Relaxed structures: AgCuS

Films of AgCuS with (100) faces were cut to different thicknesses. Each has the bulk's composition, and bare surfaces. The in-plane lattice was held at the bulk's, and all atoms relaxed.

AgCuS (Pnma), relaxed in r2SCAN:
{"group": "Pnma", "cell": {"a": 8.156, "b": 3.98, "c": 6.578}, "sites": [["Ag", "4c", 0.0126, 0.25, 0.179], ["Cu", "4c", 0.2401, 0.25, 0.8013], ["S", "4c", 0.2268, 0.25, 0.4518]]}

AgCuS (Pnma), relaxed in r2SCAN+D3(BJ)-ATM:
{"group": "Pnma", "cell": {"a": 8.024, "b": 3.968, "c": 6.544}, "sites": [["Ag", "4c", 0.0122, 0.25, 0.1763], ["Cu", "4c", 0.2415, 0.25, 0.8091], ["S", "4c", 0.2226, 0.25, 0.4596]]}

The (100) surface of AgCuS (Pnma), 4.0 Å film, relaxed in r2SCAN:
6
Lattice="3.981 0 0 0 6.5751 0 0 0 16.6742" pbc="T T F"
Ag 1.991 3.889 6.913
S 0 5.177 8.144
Cu 1.991 6.236 8.107
S 1.991 1.889 8.53
Cu 0 2.949 8.567
Ag 0 0.602 9.762

The (100) surface of AgCuS (Pnma), 4.0 Å film, relaxed in PBEsol:
6
Lattice="3.9433 0 0 0 6.5265 0 0 0 16.6742" pbc="T T F"
Ag 1.972 3.863 6.964
Cu 1.972 6.191 8.102
S 0 5.135 8.157
S 1.972 1.872 8.517
Cu 0 2.928 8.572
Ag 0 0.6 9.71

The (100) surface of AgCuS (Pnma), 4.0 Å film, relaxed in r2SCAN+D3(BJ)-ATM:
6
Lattice="3.9668 0 0 0 6.5473 0 0 0 16.6742" pbc="T T F"
Ag 1.983 3.865 6.906
S 0 5.158 8.13
Cu 1.983 6.215 8.098
S 1.983 1.884 8.545
Cu 0 2.941 8.576
Ag 0 0.591 9.768

The (100) surface of AgCuS (Pnma), 4.0 Å film, relaxed in HSE06:
6
Lattice="4.0213 0 0 0 6.7831 0 0 0 16.6742" pbc="T T F"
Ag 2.011 3.964 7.025
S 0 5.315 7.984
Cu 2.011 6.507 8.011
S 2.011 1.924 8.691
Cu 0 3.115 8.663
Ag 0 0.573 9.649

The (100) surface of AgCuS (Pnma), 7.9 Å film, relaxed in r2SCAN:
12
Lattice="3.981 0 0 0 6.5751 0 0 0 20.638" pbc="T T F"
Ag 1.991 4.766 6.849
S 1.991 2.383 7.725
Cu 0 3.366 8.149
Cu 1.991 0.241 8.427
S 0 5.729 8.425
Ag 1.991 2.83 10.138
Ag 0 0.457 10.5
Cu 0 3.047 12.211
S 1.991 4.134 12.213
Cu 1.991 6.497 12.489
S 0 0.905 12.913
Ag 0 5.096 13.79

The (100) surface of AgCuS (Pnma), 7.9 Å film, relaxed in PBEsol:
12
Lattice="3.9433 0 0 0 6.5265 0 0 0 20.638" pbc="T T F"
Ag 1.972 4.729 7.033
S 1.972 2.326 7.696
Cu 0 3.288 8.2
S 0 5.657 8.539
Cu 1.972 0.252 8.57
Ag 1.972 2.728 10.107
Ag 0 0.536 10.531
Cu 0 3.012 12.068
S 1.972 4.133 12.099
Cu 1.972 6.502 12.438
S 0 0.937 12.942
Ag 0 5.061 13.605

The (100) surface of AgCuS (Pnma), 11.9 Å film, relaxed in r2SCAN:
18
Lattice="3.981 0 0 0 6.5751 0 0 0 24.6017" pbc="T T F"
Ag 1.991 4.171 6.777
S 1.991 1.961 7.998
Cu 1.991 6.313 8.22
Cu 0 2.942 8.337
S 0 5.284 8.286
Ag 0 0.34 10.175
Ag 1.991 2.693 10.375
S 1.991 4.514 12.11
Cu 1.991 0.236 12.218
Cu 0 3.523 12.383
S 0 1.226 12.492
Ag 0 5.981 14.227
Ag 1.991 3.628 14.427
S 1.991 1.997 16.316
Cu 1.991 6.229 16.265
Cu 0 3.025 16.382
S 0 5.248 16.604
Ag 0 0.883 17.824

The (100) surface of AgCuS (Pnma), 11.9 Å film, relaxed in PBEsol:
18
Lattice="3.9433 0 0 0 6.5265 0 0 0 24.6017" pbc="T T F"
Ag 1.972 4.135 6.947
S 1.972 1.943 8.088
Cu 1.972 6.27 8.346
S 0 5.236 8.402
Cu 0 2.916 8.479
Ag 0 0.418 10.198
Ag 1.972 2.589 10.475
S 1.972 4.492 12.079
Cu 1.972 0.242 12.201
Cu 0 3.506 12.401
S 0 1.228 12.523
Ag 0 5.853 14.127
Ag 1.972 3.681 14.404
Cu 1.972 6.179 16.123
S 1.972 1.973 16.2
Cu 0 3.007 16.256
S 0 5.206 16.513
Ag 0 0.872 17.654

The (100) surface of AgCuS (Pnma), 11.9 Å film, relaxed in r2SCAN+D3(BJ)-ATM:
18
Lattice="3.9668 0 0 0 6.5473 0 0 0 24.6017" pbc="T T F"
Ag 1.983 4.136 6.857
S 1.983 1.908 8.03
Cu 1.983 6.246 8.33
Cu 0 2.881 8.407
S 0 5.215 8.399
Ag 0 0.382 10.221
Ag 1.983 2.677 10.41
S 1.983 4.575 12.068
Cu 1.983 0.313 12.241
Cu 0 3.587 12.361
S 0 1.302 12.533
Ag 0 5.951 14.192
Ag 1.983 3.656 14.38
S 1.983 1.941 16.203
Cu 1.983 6.154 16.195
Cu 0 2.972 16.271
S 0 5.181 16.572
Ag 0 0.862 17.745

The (100) surface of AgCuS (Pnma), 15.9 Å film, relaxed in r2SCAN:
24
Lattice="3.981 0 0 0 6.5751 0 0 0 28.5655" pbc="T T F"
Ag 1.991 4.262 6.719
S 1.991 2.054 7.941
S 0 5.378 8.224
Cu 1.991 6.406 8.159
Cu 0 3.035 8.279
Ag 0 0.43 10.117
Ag 1.991 2.787 10.318
S 1.991 4.608 12.053
Cu 1.991 0.331 12.154
Cu 0 3.622 12.321
S 0 1.324 12.434
Ag 0 6.098 14.176
Ag 1.991 3.765 14.39
S 1.991 1.964 16.132
Cu 1.991 6.241 16.244
Cu 0 2.956 16.412
S 0 5.254 16.513
Ag 0 0.5 18.248
Ag 1.991 2.858 18.449
Cu 1.991 0.252 20.286
S 1.991 4.485 20.341
Cu 0 3.457 20.406
S 0 1.234 20.624
Ag 0 5.601 21.847

The (100) surface of AgCuS (Pnma), 15.9 Å film, relaxed in PBEsol:
24
Lattice="3.9433 0 0 0 6.5265 0 0 0 28.5655" pbc="T T F"
Ag 1.972 4.22 6.956
S 1.972 2.025 8.092
S 0 5.318 8.414
Cu 1.972 6.353 8.358
Cu 0 2.998 8.483
Ag 0 0.507 10.203
Ag 1.972 2.684 10.476
S 1.972 4.585 12.081
Cu 1.972 0.337 12.2
Cu 0 3.606 12.395
S 0 1.327 12.526
Ag 0 5.975 14.14
Ag 1.972 3.815 14.425
S 1.972 1.936 16.04
Cu 1.972 6.183 16.171
Cu 0 2.926 16.366
S 0 5.205 16.484
Ag 0 0.579 18.09
Ag 1.972 2.756 18.363
Cu 1.972 0.266 20.082
Cu 0 3.437 20.207
S 1.972 4.471 20.152
S 0 1.239 20.474
Ag 0 5.57 21.61

The (100) surface of AgCuS (Pnma), 15.9 Å film, relaxed in r2SCAN+D3(BJ)-ATM:
24
Lattice="3.9668 0 0 0 6.5473 0 0 0 28.5655" pbc="T T F"
Ag 1.983 4.223 6.833
S 1.983 1.996 8.008
Cu 1.983 6.334 8.307
Cu 0 2.969 8.384
S 0 5.303 8.372
Ag 0 0.461 10.201
Ag 1.983 2.766 10.385
S 1.983 4.651 12.055
Cu 1.983 0.39 12.213
Cu 0 3.667 12.34
S 0 1.381 12.511
Ag 0 6.055 14.181
Ag 1.983 3.766 14.384
S 1.983 1.893 16.054
Cu 1.983 6.154 16.226
Cu 0 2.883 16.352
S 0 5.17 16.511
Ag 0 0.508 18.18
Ag 1.983 2.812 18.365
Cu 1.983 0.305 20.182
S 1.983 4.518 20.194
Cu 0 3.487 20.259
S 0 1.278 20.557
Ag 0 5.598 21.732
